Relaxed structures: SrSc2O4

In SrSc2O4, a fraction x of the O atoms was replaced by S. Every composition used one cell of 14 atoms with 8 of these sites, and the atoms and the lattice relaxed.

SrSc2O4 (Cmcm), relaxed in r2SCAN (VASP):
{"group": "Cmcm", "cell": {"a": 3.188, "b": 10.476, "c": 10.628}, "sites": [["O", "4a", 0, 0, 0], ["O", "4c", 0, 0.4357, 0.75], ["O", "8f", 0, 0.263, 0.1046], ["Sc", "8f", 0, 0.365, 0.5706], ["Sr", "4c", 0, 0.1118, 0.75]]}

SrSc2O4 (Cmcm), relaxed in PBEsol (GPAW):
{"group": "Cmcm", "cell": {"a": 3.164, "b": 10.389, "c": 10.55}, "sites": [["O", "4a", 0, 0, 0], ["O", "4c", 0, 0.4357, 0.75], ["O", "8f", 0, 0.2628, 0.1048], ["Sc", "8f", 0, 0.3651, 0.5702], ["Sr", "4c", 0, 0.1115, 0.75]]}

Sr2Sc4SO7 (C2/m), relaxed in PBEsol (GPAW):
{"group": "C2/m", "cell": {"a": 10.818, "b": 3.261, "c": 10.633, "beta": 91.83}, "sites": [["O", "2c", 0, 0, 0.5], ["O", "4i", 0.0684, 0.5, 0.7405], ["O", "4i", 0.2324, 0.5, 0.1085], ["O", "4i", 0.2376, 0.5, 0.3968], ["S", "2a", 0, 0, 0], ["Sc", "4i", 0.1383, 0.5, 0.5674], ["Sc", "4i", 0.1549, 0.5, 0.9138], ["Sr", "4i", 0.1, 0, 0.2588]]}

Sr2Sc4S5O3 (Amm2), unstable to distortion according to a learned potential, relaxed in PBEsol (GPAW):
{"group": "Amm2", "cell": {"a": 11.91, "b": 3.534, "c": 11.796}, "sites": [["O", "2a", 0, 0, 0.5714], ["O", "4c", 0.3428, 0, 0.738], ["S", "2b", 0.5, 0, 0.4325], ["S", "4c", 0.1229, 0, 0.2715], ["S", "4c", 0.2485, 0, 0.999], ["Sc", "4c", 0.1647, 0, 0.6313], ["Sc", "4c", 0.3179, 0, 0.335], ["Sr", "2a", 0, 0, 0.9261], ["Sr", "2b", 0.5, 0, 0.1203]]}

SrSc2S3O (Cmc21), relaxed in PBEsol (GPAW):
{"group": "Cmc2_1", "cell": {"a": 3.589, "b": 11.588, "c": 12.724}, "sites": [["O", "4a", 0, 0.2522, 0.4127], ["S", "4a", 0, 0.01, 0.9837], ["S", "4a", 0, 0.2852, 0.1138], ["S", "4a", 0, 0.4228, 0.7434], ["Sc", "4a", 0, 0.3499, 0.5502], ["Sc", "4a", 0, 0.3539, 0.9259], ["Sr", "4a", 0, 0.1155, 0.7702]]}

SrSc2S4 (Cmcm), relaxed in PBEsol (GPAW):
{"group": "Cmcm", "cell": {"a": 3.768, "b": 12.231, "c": 12.762}, "sites": [["S", "4a", 0, 0, 0], ["S", "4c", 0, 0.4325, 0.75], ["S", "8f", 0, 0.2676, 0.1111], ["Sc", "8f", 0, 0.3652, 0.5664], ["Sr", "4c", 0, 0.1101, 0.75]]}
